Relaxed structures: LiCuS

Hydrostatic pressure was applied to LiCuS. The atoms and the lattice relaxed at each pressure.

LiCuS (F-43m), at 4 GPa, relaxed in PBEsol (VASP):
{"group": "F-43m", "cell": {"a": 5.398}, "sites": [["Cu", "4c", 0.25, 0.25, 0.25], ["Li", "4d", 0.25, 0.25, 0.75], ["S", "4a", 0, 0, 0]]}

LiCuS (F-43m), at 8 GPa, relaxed in PBEsol (VASP):
{"group": "F-43m", "cell": {"a": 5.329}, "sites": [["Cu", "4c", 0.25, 0.25, 0.25], ["Li", "4d", 0.25, 0.25, 0.75], ["S", "4a", 0, 0, 0]]}

LiCuS (F-43m), at 12 GPa, relaxed in PBEsol (VASP):
{"group": "F-43m", "cell": {"a": 5.27}, "sites": [["Cu", "4c", 0.25, 0.25, 0.25], ["Li", "4d", 0.25, 0.25, 0.75], ["S", "4a", 0, 0, 0]]}
